Relaxed structures: CeN

One point defect at a time was put into CeN: Ce vacancy; Li interstitial. The perfect cell has 32 atoms. Its lattice was held, and the atoms relaxed.

CeN (Fm-3m), relaxed in PBEsol (VASP):
{"group": "Fm-3m", "cell": {"a": 4.989}, "sites": [["Ce", "4a", 0, 0, 0], ["N", "4b", 0, 0, 0.5]]}

CeN (Fm-3m), relaxed in OFR2 (VASP):
{"group": "Fm-3m", "cell": {"a": 5.003}, "sites": [["Ce", "4a", 0, 0, 0], ["N", "4b", 0, 0, 0.5]]}

A neutral Ce vacancy in CeN (Fm-3m), 32-atom cell, spin-polarized, relaxed in PBEsol (VASP):
{"group": "Im-3m", "cell": {"a": 9.977}, "sites": [["Ce", "6b", 0, 0, 0.5], ["Ce", "24h", 0, 0.247, 0.247], ["N", "8c", 0.25, 0.25, 0.25], ["N", "12d", 0, 0.25, 0.5], ["N", "12e", 0, 0, 0.2709]]}

A neutral Ce vacancy in CeN (Fm-3m), 32-atom cell, spin-polarized, relaxed in r2SCAN (VASP) (doubtful):
{"group": "Im-3m", "cell": {"a": 10.073}, "sites": [["Ce", "6b", 0, 0, 0.5], ["Ce", "24h", 0, 0.2463, 0.2463], ["N", "8c", 0.25, 0.25, 0.25], ["N", "12d", 0, 0.25, 0.5], ["N", "12e", 0, 0, 0.2738]]}

A neutral Ce vacancy in CeN (Fm-3m), 32-atom cell, spin-polarized, relaxed in OFR2 (VASP) (doubtful):
{"group": "Im-3m", "cell": {"a": 10.007}, "sites": [["Ce", "6b", 0, 0, 0.5], ["Ce", "24h", 0, 0.2466, 0.2466], ["N", "8c", 0.25, 0.25, 0.25], ["N", "12d", 0, 0.25, 0.5], ["N", "12e", 0, 0, 0.2716]]}

A neutral Li interstitial in CeN (Fm-3m), 32-atom cell, relaxed in PBEsol (VASP):
{"group": "I-43m", "cell": {"a": 9.977}, "sites": [["Ce", "8c", 0.1372, 0.1372, 0.8628], ["Ce", "24g", 0.1221, 0.1221, 0.3729], ["Li", "2a", 0, 0, 0], ["N", "8c", 0.1177, 0.1177, 0.1177], ["N", "24g", 0.1204, 0.3717, 0.3717]]}

A neutral Li interstitial in CeN (Fm-3m), 32-atom cell, relaxed in r2SCAN (VASP):
{"group": "I-43m", "cell": {"a": 10.073}, "sites": [["Ce", "8c", 0.1373, 0.1373, 0.8628], ["Ce", "24g", 0.1223, 0.1223, 0.3731], ["Li", "2a", 0, 0, 0], ["N", "8c", 0.1176, 0.1176, 0.1176], ["N", "24g", 0.1212, 0.3723, 0.3723]]}

A neutral Li interstitial in CeN (Fm-3m), 32-atom cell, relaxed in OFR2 (VASP):
{"group": "I-43m", "cell": {"a": 10.007}, "sites": [["Ce", "8c", 0.1373, 0.1373, 0.8627], ["Ce", "24g", 0.1221, 0.1221, 0.3729], ["Li", "2a", 0, 0, 0], ["N", "8c", 0.1177, 0.1177, 0.1177], ["N", "24g", 0.1206, 0.372, 0.372]]}
